Computed properties of SnHf5N8 (R-3m)

This crystal was modelled from SnGe5N8 (R-3m; itself made from Ge3N4 by substitution) by replacing Ge by Hf.

PBE: plane-wave DFT (VASP), gave the structure
HSE06@PBE: hybrid DFT (GPAW), at the PBE geometry
MACE-MPA-0: machine-learned potential, relaxed for itself
GLLB-SC: DFT with a model potential (GPAW), at the PBE geometry

Computing times, on virtual CPUs of a shared server
Method | k-points | One run
PBE (VASP) | 5×5×5 | not given
GLLB-SC (GPAW) | 5×5×5 | 4.4 min on 4 CPUs
HSE06@PBE (GPAW) | 3×3×3 | 6 min on 4 CPUs
MACE-MPA-0 | n/a | under 1 s on 1 CPU
One run is the wall time to compute the 14-atom cell from scratch, at fixed geometry with those k-points, plus any analysis of its bands, orbitals and charges, which differs between methods.

The HSE06@PBE k-mesh misses a band edge, which was reached by a step of 0.11 eV along the PBE bands.

data_SnHf5N8
_symmetry_space_group_name_H-M 'R-3m'
_symmetry_Int_Tables_number 166
_cell_length_a 6.455
_cell_length_b 6.455
_cell_length_c 15.596
_cell_angle_alpha 90
_cell_angle_beta 90
_cell_angle_gamma 120
loop_
_atom_site_label
_atom_site_fract_x
_atom_site_fract_y
_atom_site_fract_z
N1 0.1755 0.3509 0.0795
N2 0 0 0.2576
Hf1 0 0.5 0
Hf2 0 0 0.1252
Sn1 0 0 0.5

Sn has 6 N at 2.23 Å.

Band gap (eV): PBE gives 1.48, HSE06@PBE gives 2.59, GLLB-SC gives 3.08
Formation energy (eV/atom): PBE gives −1.294, MACE-MPA-0 gives −1.323
Volume per atom (Å³): PBE gives 13.40, MACE-MPA-0 gives 13.23
Bulk modulus (GPa): MACE-MPA-0 gives 176
Harmonic-mean electron mass (m_e): PBE gives 0.319
Harmonic-mean hole mass (m_e): PBE gives 0.64

In PBE the gap is indirect; the valence edge is mainly N p; the conduction edge is mainly Sn s and Hf d.

At 0 K, MACE-MPA-0 finds no imaginary vibration at the zone centre.